Relaxed structures: YGaN2

Hydrostatic pressure was applied to YGaN2. The atoms and the lattice relaxed at each pressure.

YGaN2 (P-4m2), relaxed in r2SCAN (VASP):
{"group": "P-4m2", "cell": {"a": 3.474, "c": 4.857}, "sites": [["Ga", "1a", 0, 0, 0], ["N", "2g", 0, 0.5, 0.2134], ["Y", "1c", 0.5, 0.5, 0.5]]}

YGaN2 (P-4m2), relaxed in AM05 (Quantum ESPRESSO):
{"group": "P-4m2", "cell": {"a": 3.463, "c": 4.839}, "sites": [["Ga", "1a", 0, 0, 0], ["N", "2g", 0, 0.5, 0.2146], ["Y", "1c", 0.5, 0.5, 0.5]]}

YGaN2 (P-4m2), relaxed in rSCAN (GPAW):
{"group": "P-4m2", "cell": {"a": 3.476, "c": 4.86}, "sites": [["Ga", "1a", 0, 0, 0], ["N", "2g", 0, 0.5, 0.2164], ["Y", "1c", 0.5, 0.5, 0.5]]}

YGaN2 (P-4m2), relaxed in optB88-vdW (CP2K):
{"group": "P-4m2", "cell": {"a": 3.512, "c": 4.877}, "sites": [["Ga", "1a", 0, 0, 0], ["N", "2g", 0, 0.5, 0.2177], ["Y", "1c", 0.5, 0.5, 0.5]]}

YGaN2 (P-4m2), at 2.5 GPa, relaxed in r2SCAN (VASP):
{"group": "P-4m2", "cell": {"a": 3.454, "c": 4.827}, "sites": [["Ga", "1a", 0, 0, 0], ["N", "2g", 0, 0.5, 0.2127], ["Y", "1c", 0.5, 0.5, 0.5]]}

YGaN2 (P-4m2), at 2.5 GPa, relaxed in PBEsol (VASP):
{"group": "P-4m2", "cell": {"a": 3.437, "c": 4.804}, "sites": [["Ga", "1a", 0, 0, 0], ["N", "2g", 0, 0.5, 0.2135], ["Y", "1c", 0.5, 0.5, 0.5]]}

YGaN2 (P-4m2), at 2.5 GPa, relaxed in AM05 (Quantum ESPRESSO):
{"group": "P-4m2", "cell": {"a": 3.442, "c": 4.809}, "sites": [["Ga", "1a", 0, 0, 0], ["N", "2g", 0, 0.5, 0.2138], ["Y", "1c", 0.5, 0.5, 0.5]]}

YGaN2 (P-4m2), at 2.5 GPa, relaxed in rSCAN (GPAW):
{"group": "P-4m2", "cell": {"a": 3.457, "c": 4.832}, "sites": [["Ga", "1a", 0, 0, 0], ["N", "2g", 0, 0.5, 0.216], ["Y", "1c", 0.5, 0.5, 0.5]]}

YGaN2 (P-4m2), at 2.5 GPa, relaxed in optB88-vdW (CP2K):
{"group": "P-4m2", "cell": {"a": 3.49, "c": 4.846}, "sites": [["Ga", "1a", 0, 0, 0], ["N", "2g", 0, 0.5, 0.2168], ["Y", "1c", 0.5, 0.5, 0.5]]}

YGaN2 (P-4m2), at 5 GPa, relaxed in r2SCAN (VASP):
{"group": "P-4m2", "cell": {"a": 3.437, "c": 4.798}, "sites": [["Ga", "1a", 0, 0, 0], ["N", "2g", 0, 0.5, 0.212], ["Y", "1c", 0.5, 0.5, 0.5]]}

YGaN2 (P-4m2), at 5 GPa, relaxed in PBEsol (VASP):
{"group": "P-4m2", "cell": {"a": 3.419, "c": 4.776}, "sites": [["Ga", "1a", 0, 0, 0], ["N", "2g", 0, 0.5, 0.2128], ["Y", "1c", 0.5, 0.5, 0.5]]}

YGaN2 (P-4m2), at 5 GPa, relaxed in AM05 (Quantum ESPRESSO):
{"group": "P-4m2", "cell": {"a": 3.424, "c": 4.781}, "sites": [["Ga", "1a", 0, 0, 0], ["N", "2g", 0, 0.5, 0.2132], ["Y", "1c", 0.5, 0.5, 0.5]]}

YGaN2 (P-4m2), at 5 GPa, relaxed in rSCAN (GPAW):
{"group": "P-4m2", "cell": {"a": 3.44, "c": 4.807}, "sites": [["Ga", "1a", 0, 0, 0], ["N", "2g", 0, 0.5, 0.2156], ["Y", "1c", 0.5, 0.5, 0.5]]}

YGaN2 (P-4m2), at 5 GPa, relaxed in optB88-vdW (CP2K):
{"group": "P-4m2", "cell": {"a": 3.471, "c": 4.815}, "sites": [["Ga", "1a", 0, 0, 0], ["N", "2g", 0, 0.5, 0.216], ["Y", "1c", 0.5, 0.5, 0.5]]}

YGaN2 (P-4m2), at 7.5 GPa, relaxed in r2SCAN (VASP):
{"group": "P-4m2", "cell": {"a": 3.42, "c": 4.77}, "sites": [["Ga", "1a", 0, 0, 0], ["N", "2g", 0, 0.5, 0.2114], ["Y", "1c", 0.5, 0.5, 0.5]]}

YGaN2 (P-4m2), at 7.5 GPa, relaxed in PBEsol (VASP):
{"group": "P-4m2", "cell": {"a": 3.402, "c": 4.75}, "sites": [["Ga", "1a", 0, 0, 0], ["N", "2g", 0, 0.5, 0.2122], ["Y", "1c", 0.5, 0.5, 0.5]]}

YGaN2 (P-4m2), at 7.5 GPa, relaxed in AM05 (Quantum ESPRESSO):
{"group": "P-4m2", "cell": {"a": 3.407, "c": 4.754}, "sites": [["Ga", "1a", 0, 0, 0], ["N", "2g", 0, 0.5, 0.2125], ["Y", "1c", 0.5, 0.5, 0.5]]}

YGaN2 (P-4m2), at 7.5 GPa, relaxed in rSCAN (GPAW):
{"group": "P-4m2", "cell": {"a": 3.424, "c": 4.782}, "sites": [["Ga", "1a", 0, 0, 0], ["N", "2g", 0, 0.5, 0.2153], ["Y", "1c", 0.5, 0.5, 0.5]]}

YGaN2 (P-4m2), at 7.5 GPa, relaxed in optB88-vdW (CP2K):
{"group": "P-4m2", "cell": {"a": 3.453, "c": 4.787}, "sites": [["Ga", "1a", 0, 0, 0], ["N", "2g", 0, 0.5, 0.2153], ["Y", "1c", 0.5, 0.5, 0.5]]}
